Crystal record: W6Co2Ni4B (Fd-3m)

The starting structure is that of W6Ni6C (Fd-3m), with the Ni on one of its sites replaced by Co, and C replaced by B.

Method
VASP relaxed the atoms and the lattice in PBE, with PBE PAW potentials (B, Co, Ni_pv, W_sv), a 520 eV cutoff, Gaussian smearing of 0.1 eV and 4×4×4 k-points along the computed cell's own vectors. The spins are collinear and spin–orbit coupling is left out, so no moment has an orbital part. An atom's moment is the part within a sphere round it, so the atoms' moments needn't add up to the cell's. In a test, a search of spin orders like the one below ended with antiparallel spins for three in four known antiferromagnets, and with parallel ones for seven in eight ferromagnets.

Computing times, on virtual CPUs of a shared server
Method | k-points | Work | Runs | Total CPU time
PBE (VASP) | 4×4×4 | 1 cell of 26 atoms, relaxed | 4 | 11 h
A total includes any relaxation, mostly from another method's geometry, and further runs for band edges, spin states, other properties or references, whose cells and meshes can differ.

The PBE formation energy is against the pure elements, each relaxed by the same method, and has no fitted corrections. In a test on known compounds, such values lay typically 0.05 eV per atom from measured enthalpies, and over 0.18 in one case of ten. It doesn't show whether the crystal is stable against other compounds.

Structure
The crystal is cubic (Fd-3m). Its 26-atom cell in POSCAR format:
W6Co2Ni4B
1.0
0 5.4755 5.4755
5.4755 0 5.4755
5.4755 5.4755 0
B Co Ni W
2 4 8 12
Direct
0.75 0.75 0.75
0.5 0.5 0.5
0.125 0.125 0.625
0.125 0.625 0.125
0.625 0.125 0.125
0.125 0.125 0.125
0.9164 0.9164 0.2509
0.9164 0.2509 0.9164
0.2509 0.9164 0.9164
0.9164 0.9164 0.9164
0.3336 0.3336 0.9991
0.3336 0.9991 0.3336
0.9991 0.3336 0.3336
0.3336 0.3336 0.3336
0.5473 0.5473 0.9527
0.9527 0.5473 0.9527
0.5473 0.9527 0.9527
0.9527 0.9527 0.5473
0.5473 0.9527 0.5473
0.9527 0.5473 0.5473
0.7027 0.7027 0.2973
0.2973 0.7027 0.2973
0.7027 0.2973 0.2973
0.2973 0.2973 0.7027
0.7027 0.2973 0.7027
0.2973 0.7027 0.7027

Spin moments in μB, in the same order of atoms:
PBE: 0.00 0.00 0.48 0.48 0.48 0.48 0.08 0.08 0.08 0.08 0.08 0.08 0.08 0.08 −0.01 −0.01 −0.01 −0.01 −0.01 −0.01 −0.01 −0.01 −0.01 −0.01 −0.01 −0.01

Results
Property | Method and value
Net spin moment of the 26-atom cell | PBE gives 2.37 μB
Formation energy | PBE gives −0.080 eV/atom
Volume | PBE gives 12.63 Å³ per atom

In PBE the state given has parallel spins, and no gap or one of under 0.1 eV. Its spins started with sizes of 2.5 μB on Co and 1.5 μB on Ni. The crystal was first relaxed from a start with parallel spins, and two other patterns of signs were then tried at that geometry. The first state is the one given. The nearest other had no atom with a moment of 0.1 μB or more, with a net moment of 0.00 μB for this cell, and lay 5 meV per atom of Co above it. So small a difference leaves the true order open. The relaxation kept the symmetry of the atoms and their starting spins. Any distortions of under 0.02 Å were then averaged out.